Monoclinic SrCaO4 from first principles

The starting structure is a calculated one from the Open Quantum Materials Database.

r2SCAN: meta-GGA DFT (our DFT code), gave the structure
HSE06: hybrid DFT (VASP), at the r2SCAN geometry

Computing times, on virtual CPUs of a shared AMD EPYC server
Method | k-points | One run
r2SCAN (our DFT code) | 8×8×4 | 39 s on 1 CPU
r2SCAN (VASP) | 8×8×4 | not given
r2SCAN+rVV10 (VASP) | 8×8×4 | not given
DD-RSH-CAM (our DFT code) | 5×5×2 | 37 s on 1 CPU
HSE06 (VASP) | 5×5×2 | not given
RPA@r2SCAN (VASP) | n/a | not given
HSE06+BSE (VASP) | 9×9×5 | not given
One run is the wall time to compute the 6-atom cell from scratch, at fixed geometry with those k-points, plus any analysis of its bands, orbitals and charges, which differs between methods. One run of DD-RSH-CAM (our DFT code) leaves out the run for its permittivity. The time of a method with +BSE in its name includes its semilocal bands and screening, but not the run whose gap it borrows. The RPA's time for a cell covers about twenty starts of its program, on the primitive cell and several k-meshes, which count as one run.

For the thermal conductivity, force constants were fitted to randomly displaced supercells, with k-meshes of their own, for the phonons' Boltzmann equation with three-phonon, four-phonon and isotope scattering. The crystal is perfect, ordered and at its 0 K volume, and conduction and scattering by electrons are left out. With r2SCAN or PBEsol, half of about 90 measured crystals came within a fifth and nine in ten within a factor of 2, not counting the softest and most anharmonic, for which no value is given. Heat that tunnels between modes is added, by Wigner's formula. A random alloy can conduct several times less than an ordered one, and tens of times less if its masses differ widely. A learned potential lacks long-range dipole forces, and is typically 10 to 25% from DFT.

data_SrCaO4
_symmetry_space_group_name_H-M 'C2'
_symmetry_Int_Tables_number 5
_cell_length_a 7.007
_cell_length_b 3.729
_cell_length_c 7.229
_cell_angle_alpha 90
_cell_angle_beta 118.41
_cell_angle_gamma 90
loop_
_atom_site_label
_atom_site_fract_x
_atom_site_fract_y
_atom_site_fract_z
O1 0.2702 0.4978 0.1802
O2 0.2498 0.2994 0.3493
Ca1 0 0.2977 0.5
Sr1 0 0.9999 0

At 0 K, r2SCAN finds no imaginary vibration at the zone centre. The RPA's numerical error is about 5 meV per atom in a crystal with a clear gap and 15 in one without, or at times three times that, so it doesn't resolve smaller differences. In RPA@r2SCAN (VASP), at the r2SCAN geometry, this crystal's formation energy from the elements is −2.173 eV/atom.

Property | r2SCAN | HSE06
Band gap (eV) | 3.58 | 5.10
Formation energy (eV/atom) | −2.113 | n/a
Volume per atom (Å³) | 13.85 | n/a
Mean lattice thermal conductivity at 300 K (W/(m K)) | 5.41 | n/a

In r2SCAN the gap is indirect; the valence edge is mainly O p. The hybrid DD-RSH-CAM in our DFT code disagrees on the band gap, giving 7.64 eV. VdW-DF2 in the program VASP disagrees on the volume per atom, giving 14.88 Å³. Excitons were added by the Bethe-Salpeter equation (HSE06+BSE, in VASP), on r2SCAN bands moved rigidly to the gap of HSE06. In tests, such excitons' binding energies lay 10 to 90% above those of published calculations. The ions are held still. In a polar crystal their screening weakens the real binding, at times severalfold if it is well under 1 eV. The equation's k-mesh and limited bands can put its refractive index 5% off, or 10% near the absorption edge. HSE06's gap is often 1 to 3 eV too narrow in a wide-gap crystal, and about 1 eV in a thin film, which puts the excitons too low by as much, and an index up to 15% too high. In HSE06+BSE, the lowest direct exciton's binding energy is 2.91 eV, the lowest bright exciton's energy is 4.72 eV and the mean refractive index at 589 nm is 1.81. The binding energy counts from the smallest direct gap, and that exciton is dark or weak. The cohesive energies that follow leave out zero-point motion and spin-orbit coupling. Auxiliary-field quantum Monte Carlo (AFQMC, in our DFT code with VASP) gives a cohesive energy of 4.53 ± 0.10 eV/atom at the r2SCAN geometry, while PBEsol gives 4.92, r2SCAN gives 4.63, Hartree-Fock gives 2.49 and the RPA on Hartree-Fock's orbitals gives 4.12.